Relaxed structures: Mg5ZnO6

In Mg5ZnO6, every Mg atom was replaced by Cu, Cd or Sn. Each began in the structure of Mg5ZnO6, and the atoms and the lattice relaxed within its symmetry.

Cd5ZnO6 (Cm), relaxed in PBEsol:
{"group": "Cm", "cell": {"a": 11.45, "b": 3.764, "c": 8.072, "beta": 90.43}, "sites": [["Cd", "2a", 0.0261, 0, 0.2986], ["Cd", "2a", 0.1398, 0.5, 0.0257], ["Cd", "2a", 0.1972, 0.5, 0.6488], ["Cd", "2a", 0.304, 0, 0.358], ["Cd", "2a", 0.4714, 0.5, 0.6968], ["O", "2a", 0.0199, 0.5, 0.814], ["O", "2a", 0.1378, 0, 0.5269], ["O", "2a", 0.2021, 0, 0.1294], ["O", "2a", 0.3137, 0.5, 0.8779], ["O", "2a", 0.3613, 0.5, 0.473], ["O", "2a", 0.4648, 0, 0.1775], ["Zn", "2a", 0.3621, 0, 0.9733]]}
